Magnetic moments of Hf6Mn16GeSi6 (R3m)

The starting structure is that of Ta6Co16Ge7 (Fm-3m), with Co replaced by Mn, the Ge on one of its sites replaced by Si, and Ta replaced by Hf.

Method
VASP relaxed the atoms and the lattice in PBE, with PBE PAW potentials (Si, Mn_pv, Ge_d, Hf_pv), a 520 eV cutoff, Gaussian smearing of 0.1 eV and 4×4×4 k-points along the computed cell's own vectors. The spins are collinear and spin–orbit coupling is left out, so no moment has an orbital part. An atom's moment is the part within a sphere round it, so the atoms' moments needn't add up to the cell's. In a test, such moments on V to Ni lay typically 0.2 to 0.4 μB from measured ordered moments. In a test, a search of spin orders like the one below ended with antiparallel spins for three in four known antiferromagnets, and with parallel ones for seven in eight ferromagnets.

Computing times, on virtual CPUs of a shared Intel Xeon server
Method | k-points | Work | Runs | Total CPU time
PBE (VASP) | 4×4×4 | 1 cell of 29 atoms, relaxed | 8 | 26 h
A total includes any relaxation, mostly from another method's geometry, and further runs for band edges, spin states, other properties or references, whose cells and meshes can differ.

The PBE formation energy is against the pure elements, each relaxed by the same method, and has no fitted corrections. In a test on known compounds, such values lay typically 0.05 eV per atom from measured enthalpies, and over 0.18 in one case of ten. It doesn't show whether the crystal is stable against other compounds.

Structure
The crystal is trigonal (R3m). Its 29-atom cell in fractional coordinates:
a, b, c = 8.213, 8.216, 8.216 Å; α, β, γ = 60°, 59.99°, 59.99°
Si 0.5 0.4981 0.0009
Si 0.9988 0.5006 0
Si 0.5 0.0009 0.4981
Si 0.9988 0 0.5006
Si 0.9988 0.5006 0.5006
Si 0.5 0.0009 0.0009
Mn 0.8745 0.8783 0.8783
Mn 0.0265 0.3245 0.3245
Mn 0.1237 0.1233 0.6296
Mn 0.676 0.6758 0.9724
Mn 0.3233 0.3243 0.0281
Mn 0.676 0.6758 0.6758
Mn 0.3233 0.3243 0.3243
Mn 0.8745 0.8783 0.3689
Mn 0.3233 0.0281 0.3243
Mn 0.1237 0.1233 0.1233
Mn 0.8745 0.3689 0.8783
Mn 0.6351 0.1216 0.1216
Mn 0.1237 0.6296 0.1233
Mn 0.676 0.9724 0.6758
Mn 0.3796 0.8735 0.8735
Mn 0.9763 0.6746 0.6746
Ge 0.0073 0.9976 0.9976
Hf 0.6972 0.3021 0.3021
Hf 0.6972 0.3021 0.6985
Hf 0.2983 0.6998 0.6998
Hf 0.2983 0.6998 0.302
Hf 0.2983 0.302 0.6998
Hf 0.6972 0.6985 0.3021

Spin moments in μB, in the same order of atoms:
PBE: −0.01 −0.01 −0.01 −0.01 −0.01 −0.01 2.00 −0.47 1.95 −0.50 −0.31 −0.50 −0.31 2.00 −0.31 1.95 2.00 1.92 1.95 −0.50 −1.94 −0.09 −0.02 −0.03 −0.03 −0.05 −0.05 −0.05 −0.03

Results
Net spin moment of the 29-atom cell: PBE gives 8.56 μB
Formation energy: PBE gives −0.446 eV/atom
Volume: PBE gives 13.51 Å³ per atom

In PBE the state given has antiparallel spins that don't cancel, and no gap or one of under 0.1 eV. Its spins started with sizes of 4 μB on some of the Mn. The crystal was first relaxed from a start with parallel spins, and two other patterns of signs were then tried at that geometry. The lower lay 7 meV per atom of Mn below the first state, so it was relaxed in its turn and is the one given. The first had antiparallel spins that don't cancel, with a net moment of 12.40 μB for this cell. So small a difference leaves the true order open. The relaxation kept the symmetry of the atoms and their starting spins. Any distortions of under 0.02 Å were then averaged out. The crystal started in the space group Fm-3m and ended in R3m. That change may belong to this one state at 0 K, and need not be seen in a sample.